Trigonal K2WBr3I3 from first principles

This crystal was modelled from K2TeBr3I3 (R3m; itself made from Cs2PtI6 by substitution) by replacing Te by W.

Structure relaxed by PBEsol in the program VASP. Relaxed separately: the machine-learned potential PET-OMat-S.

Computing times, on virtual CPUs of a shared server
Method | k-points | One run
PBEsol (VASP) | 5×5×5 | 3 min on 2 CPUs
rSCAN (VASP) | 5×5×5 | 5.2 min on 4 CPUs
PET-OMat-S | n/a | under 1 s on 1 CPU
One run is the wall time to compute the 9-atom cell from scratch, at fixed geometry with those k-points, plus any analysis of its bands, orbitals and charges, which differs between methods.

A machine-learned potential finds that this structure, once disturbed, distorts and gains at least 14 meV per atom. The density of states is a broadened average over interpolated bands, and can be 20% or more from the value at the Fermi level itself. The formation energy's elemental references include the Br2 molecule and the I2 molecule.

data_K2WBr3I3
_symmetry_space_group_name_H-M 'R3m'
_symmetry_Int_Tables_number 160
_cell_length_a 7.645
_cell_length_b 7.645
_cell_length_c 18.288
_cell_angle_alpha 90
_cell_angle_beta 90
_cell_angle_gamma 120
loop_
_atom_site_label
_atom_site_fract_x
_atom_site_fract_y
_atom_site_fract_z
K1 0 0 0.249
K2 0 0 0.7573
Br1 0.5106 0.0213 0.2503
W1 0 0 0.9961
I1 0.1663 0.3325 0.0822

At 0 K, PET-OMat-S finds it unstable, with imaginary vibration at the zone centre (down to 29i cm⁻¹).

Property | Method and value
Formation energy (eV/atom) | PBEsol gives −0.964, PET-OMat-S gives −0.976
Volume per atom (Å³) | PBEsol gives 34.28, PET-OMat-S gives 38.92
Density of states at E_F (states/eV per atom) | PBEsol gives 1.01

It has no band gap in PBEsol, and the states at the Fermi level are mainly W d.